Relaxed structures: Mg2GaAl3O8

In Mg2GaAl3O8, a fraction x of the Al atoms was replaced by In. Every composition used one cell of 14 atoms with 3 of these sites, and the atoms and the lattice relaxed.

Mg2GaAl2InO8 (Cm), relaxed in PBEsol (VASP):
{"group": "Cm", "cell": {"a": 10.195, "b": 5.882, "c": 5.914, "beta": 124.37}, "sites": [["Al", "4b", 0.2533, 0.2596, 0.002], ["Ga", "2a", 0.3837, 0, 0.6294], ["In", "2a", 0.4995, 0.5, 0.4954], ["Mg", "2a", 0.1184, 0.5, 0.3714], ["Mg", "2a", 0.4981, 0.5, 0.002], ["O", "2a", 0.246, 0.5, 0.2147], ["O", "2a", 0.2499, 0, 0.2322], ["O", "2a", 0.2518, 0.5, 0.781], ["O", "2a", 0.2559, 0, 0.7793], ["O", "4b", 0.0211, 0.2475, 0.7792], ["O", "4b", 0.4739, 0.2559, 0.2161]]}

Mg2GaAl2InO8 (Cm), relaxed in r2SCAN (VASP):
{"group": "Cm", "cell": {"a": 10.17, "b": 5.869, "c": 5.906, "beta": 124.33}, "sites": [["Al", "4b", 0.2533, 0.2595, 0.0019], ["Ga", "2a", 0.3837, 0, 0.6305], ["In", "2a", 0.4996, 0.5, 0.4956], ["Mg", "2a", 0.118, 0.5, 0.37], ["Mg", "2a", 0.4983, 0.5, 0.0021], ["O", "2a", 0.246, 0.5, 0.2141], ["O", "2a", 0.2499, 0, 0.2326], ["O", "2a", 0.2518, 0.5, 0.7807], ["O", "2a", 0.2557, 0, 0.7799], ["O", "4b", 0.0215, 0.2471, 0.7797], ["O", "4b", 0.4737, 0.2561, 0.2156]]}

Mg2GaAlIn2O8 (Cm), relaxed in PBEsol (VASP):
{"group": "Cm", "cell": {"a": 10.382, "b": 6.108, "c": 6.039, "beta": 124.52}, "sites": [["Al", "2a", 0.4961, 0.5, 0.4838], ["Ga", "2a", 0.3751, 0, 0.6138], ["In", "4b", 0.2515, 0.253, 0.001], ["Mg", "2a", 0.125, 0.5, 0.384], ["Mg", "2a", 0.4982, 0.5, 0.0033], ["O", "2a", 0.2328, 0, 0.7258], ["O", "2a", 0.2407, 0, 0.2379], ["O", "2a", 0.2627, 0.5, 0.7721], ["O", "2a", 0.2728, 0.5, 0.2747], ["O", "4b", 0.0003, 0.2229, 0.2676], ["O", "4b", 0.4965, 0.2666, 0.7336]]}

Mg2GaAlIn2O8 (Cm), relaxed in r2SCAN (VASP):
{"group": "Cm", "cell": {"a": 10.367, "b": 6.107, "c": 6.032, "beta": 124.52}, "sites": [["Al", "2a", 0.4964, 0.5, 0.4837], ["Ga", "2a", 0.3743, 0, 0.6139], ["In", "4b", 0.2514, 0.253, 0.001], ["Mg", "2a", 0.1257, 0.5, 0.3845], ["Mg", "2a", 0.4981, 0.5, 0.0029], ["O", "2a", 0.2323, 0, 0.7259], ["O", "2a", 0.2406, 0, 0.2373], ["O", "2a", 0.2627, 0.5, 0.7722], ["O", "2a", 0.2733, 0.5, 0.2751], ["O", "4b", 0.0005, 0.2228, 0.2677], ["O", "4b", 0.4964, 0.2664, 0.7336]]}

Mg2GaIn3O8 (R3m), relaxed in PBEsol (VASP):
{"group": "R3m", "cell": {"a": 6.248, "c": 14.993}, "sites": [["Ga", "3a", 0, 0, 0.6215], ["In", "9b", 0.1691, 0.3381, 0.8324], ["Mg", "3a", 0, 0, 0.0031], ["Mg", "3a", 0, 0, 0.3783], ["O", "3a", 0, 0, 0.2465], ["O", "3a", 0, 0, 0.7497], ["O", "9b", 0.019, 0.5095, 0.7498], ["O", "9b", 0.1699, 0.3397, 0.5848]]}

Mg2GaIn3O8 (R3m), relaxed in r2SCAN (VASP):
{"group": "R3m", "cell": {"a": 6.247, "c": 14.988}, "sites": [["Ga", "3a", 0, 0, 0.6219], ["In", "9b", 0.169, 0.338, 0.8325], ["Mg", "3a", 0, 0, 0.0031], ["Mg", "3a", 0, 0, 0.3779], ["O", "3a", 0, 0, 0.2465], ["O", "3a", 0, 0, 0.7499], ["O", "9b", 0.0188, 0.5094, 0.7497], ["O", "9b", 0.1698, 0.3396, 0.5847]]}
